Orthorhombic Mn2FeGe from first principles

The starting structure is that of Mn3Ge (P6_3/mmc), with 1/3 of the Mn replaced by Fe in one ordered arrangement.

The geometry is from PBEsol (VASP, 500 eV cutoff) under symmetry constraints. Values from the machine-learned potential PET-OMat-S follow a separate relaxation.

Computing times, on virtual CPUs of a shared server
Method | k-points | One run
PBEsol (VASP) | 10×9×9 | 2.1 min on 16 CPUs
PET-OMat-S | n/a | under 1 s on 1 CPU
One run is the wall time to compute the 8-atom cell from scratch, at fixed geometry with those k-points, plus any analysis of its bands, orbitals and charges, which differs between methods.

The density of states is a broadened average over interpolated bands, and can be 20% or more from the value at the Fermi level itself. The formation energy's elemental references include antiferromagnetic fcc Mn. The spins were started parallel, and another order may lie lower.

The crystal is orthorhombic (Ama2). Its primitive cell in extended XYZ format, in Å:
8
Lattice="4.1018 0 0 0 4.3969 2.5325 0 -4.3969 2.5325" pbc="T T T"
Mn 3.076 -2.995 2.531
Mn 3.076 -0.717 1.224
Mn 1.025 0.717 1.224
Mn 1.025 2.995 2.531
Fe 3.076 -0.712 3.842
Fe 1.025 0.712 3.842
Ge 3.076 1.459 2.533
Ge 1.025 -1.459 2.533

Property | PBEsol | PET-OMat-S
Formation energy (eV/atom) | −0.122 | −0.099
Spin moment per atom (μB) | 1.17 | n/a
Volume per atom (Å³) | 11.42 | 12.09
Bulk modulus (GPa) | n/a | 127
Density of states at E_F (states/eV per atom) | 0.79 | n/a

It has no band gap in PBEsol, and the states at the Fermi level are mainly Mn d and Fe d.

At 0 K, PET-OMat-S finds no imaginary vibration in a supercell of 64 atoms.